Relaxed structures: RuFeCoGa

The amount of Zn in RuFeCoGa was varied, by putting it in place of one Co atom in cells of 32 and 16 atoms. In each cell the atoms and the lattice relaxed.

RuFeCoGa (F-43m), spin-polarized, relaxed in optPBE-vdW (VASP):
{"group": "F-43m", "cell": {"a": 5.89}, "sites": [["Co", "4c", 0.25, 0.25, 0.25], ["Fe", "4a", 0, 0, 0], ["Ga", "4b", 0, 0, 0.5], ["Ru", "4d", 0.25, 0.25, 0.75]]}

RuFeCoGa (F-43m), spin-polarized, relaxed in rSCAN (VASP):
{"group": "F-43m", "cell": {"a": 5.842}, "sites": [["Co", "4c", 0.25, 0.25, 0.25], ["Fe", "4a", 0, 0, 0], ["Ga", "4b", 0, 0, 0.5], ["Ru", "4d", 0.25, 0.25, 0.75]]}

Zn substituting for Co in RuFeCoGa (F-43m), 12.5% Zn, spin-polarized, relaxed in r2SCAN (VASP):
{"group": "F-43m", "cell": {"a": 11.724}, "sites": [["Co", "4c", 0.25, 0.25, 0.25], ["Co", "24f", 0, 0, 0.2501], ["Fe", "16e", 0.1213, 0.1213, 0.6213], ["Fe", "16e", 0.1248, 0.1248, 0.1248], ["Ga", "16e", 0.1218, 0.1218, 0.8782], ["Ga", "16e", 0.1257, 0.1257, 0.3743], ["Ru", "4a", 0, 0, 0], ["Ru", "4b", 0, 0, 0.5], ["Ru", "24g", 0.003, 0.25, 0.75], ["Zn", "4d", 0.25, 0.25, 0.75]]}

Zn substituting for Co in RuFeCoGa (F-43m), 12.5% Zn, spin-polarized, relaxed in PBEsol (VASP):
{"group": "F-43m", "cell": {"a": 11.635}, "sites": [["Co", "4c", 0.25, 0.25, 0.25], ["Co", "24f", 0, 0, 0.2503], ["Fe", "16e", 0.1223, 0.1223, 0.6223], ["Fe", "16e", 0.1252, 0.1252, 0.1252], ["Ga", "16e", 0.1221, 0.1221, 0.8779], ["Ga", "16e", 0.1256, 0.1256, 0.3744], ["Ru", "4a", 0, 0, 0], ["Ru", "4b", 0, 0, 0.5], ["Ru", "24g", 0.0025, 0.25, 0.75], ["Zn", "4d", 0.25, 0.25, 0.75]]}

Zn substituting for Co in RuFeCoGa (F-43m), 12.5% Zn, spin-polarized, relaxed in optPBE-vdW (VASP):
{"group": "F-43m", "cell": {"a": 11.823}, "sites": [["Co", "4c", 0.25, 0.25, 0.25], ["Co", "24f", 0, 0, 0.2503], ["Fe", "16e", 0.1221, 0.1221, 0.6221], ["Fe", "16e", 0.1252, 0.1252, 0.1252], ["Ga", "16e", 0.1219, 0.1219, 0.8781], ["Ga", "16e", 0.1256, 0.1256, 0.3744], ["Ru", "4a", 0, 0, 0], ["Ru", "4b", 0, 0, 0.5], ["Ru", "24g", 0.0027, 0.25, 0.75], ["Zn", "4d", 0.25, 0.25, 0.75]]}

Zn substituting for Co in RuFeCoGa (F-43m), 25% Zn, spin-polarized, relaxed in r2SCAN (VASP):
{"group": "P-43m", "cell": {"a": 5.88}, "sites": [["Co", "3c", 0, 0.5, 0.5], ["Fe", "4e", 0.2556, 0.2556, 0.7444], ["Ga", "4e", 0.2548, 0.2548, 0.2548], ["Ru", "1b", 0.5, 0.5, 0.5], ["Ru", "3d", 0, 0, 0.5], ["Zn", "1a", 0, 0, 0]]}

Zn substituting for Co in RuFeCoGa (F-43m), 25% Zn, spin-polarized, relaxed in PBEsol (VASP):
{"group": "P-43m", "cell": {"a": 5.836}, "sites": [["Co", "3c", 0, 0.5, 0.5], ["Fe", "4e", 0.2546, 0.2546, 0.7454], ["Ga", "4e", 0.2547, 0.2547, 0.2547], ["Ru", "1b", 0.5, 0.5, 0.5], ["Ru", "3d", 0, 0, 0.5], ["Zn", "1a", 0, 0, 0]]}

Zn substituting for Co in RuFeCoGa (F-43m), 25% Zn, spin-polarized, relaxed in optPBE-vdW (VASP):
{"group": "P-43m", "cell": {"a": 5.931}, "sites": [["Co", "3c", 0, 0.5, 0.5], ["Fe", "4e", 0.2546, 0.2546, 0.7454], ["Ga", "4e", 0.2551, 0.2551, 0.2551], ["Ru", "1b", 0.5, 0.5, 0.5], ["Ru", "3d", 0, 0, 0.5], ["Zn", "1a", 0, 0, 0]]}

Zn substituting for Co in RuFeCoGa (F-43m), 25% Zn, spin-polarized, relaxed in rSCAN (VASP):
{"group": "P-43m", "cell": {"a": 5.878}, "sites": [["Co", "3c", 0, 0.5, 0.5], ["Fe", "4e", 0.2556, 0.2556, 0.7444], ["Ga", "4e", 0.2549, 0.2549, 0.2549], ["Ru", "1b", 0.5, 0.5, 0.5], ["Ru", "3d", 0, 0, 0.5], ["Zn", "1a", 0, 0, 0]]}
